Monoclinic Ti2V2SiC2 from first principles

This crystal was built from Ti2V2C3 (C2/m) by replacing 33.3% of the C by Si in an ordered pattern.

How was it computed?
We optimised the atoms and lattice with plane-wave r2SCAN in VASP, keeping the symmetry. For comparison we relaxed it with PBEsol (ABINIT) and the machine-learned potential MACE-MPA-0.

Computing times, on virtual CPUs of a shared AMD EPYC server
Method | k-points | One run
r2SCAN (VASP) | 13×13×8 | not given
r2SCAN (GPAW) | 13×13×8 | 25 min on 8 CPUs
PBEsol (ABINIT) | 13×13×8 | not given
MACE-MPA-0 | n/a | under 1 s on 1 CPU
One run is the wall time to compute the 7-atom cell from scratch, at fixed geometry with those k-points, plus any analysis of its bands, orbitals and charges, which differs between methods.

The cell's proportions changed by 23% as it relaxed. A machine-learned potential finds that this structure, once disturbed, distorts and gains at least 5 meV per atom. The formation energy's elemental references include diamond-cubic C. The density of states is a broadened average over interpolated bands, and can be 20% or more from the value at the Fermi level itself.

Where are the atoms?
data_Ti2V2SiC2
_symmetry_space_group_name_H-M 'C2/m'
_symmetry_Int_Tables_number 12
_cell_length_a 12.224
_cell_length_b 2.977
_cell_length_c 5.278
_cell_angle_alpha 90
_cell_angle_beta 104.83
_cell_angle_gamma 90
loop_
_atom_site_label
_atom_site_fract_x
_atom_site_fract_y
_atom_site_fract_z
Si1 0 0 0
C1 0.2502 0 0.7482
Ti1 0.3521 0 0.1448
V1 0.1621 0 0.3657

What does the calculation predict?
Property | Method and value
Formation energy (eV/atom) | r2SCAN gives −0.550, PBEsol gives −0.504, MACE-MPA-0 gives −0.500
Volume per atom (Å³) | r2SCAN gives 13.26, PBEsol gives 13.02, MACE-MPA-0 gives 13.16
Bulk modulus (GPa) | MACE-MPA-0 gives 117
Density of states within 0.4 eV of E_F (states/eV per atom) | r2SCAN gives 0.58, PBEsol gives 0.63

It has no band gap in r2SCAN, and the states at the Fermi level are mainly V d and Ti d. The tight-binding model GFN1-xTB has no result, as it relaxes the crystal to another structure.

What is known of its stability?
At 0 K, MACE-MPA-0 finds no imaginary vibration in a supercell of 56 atoms.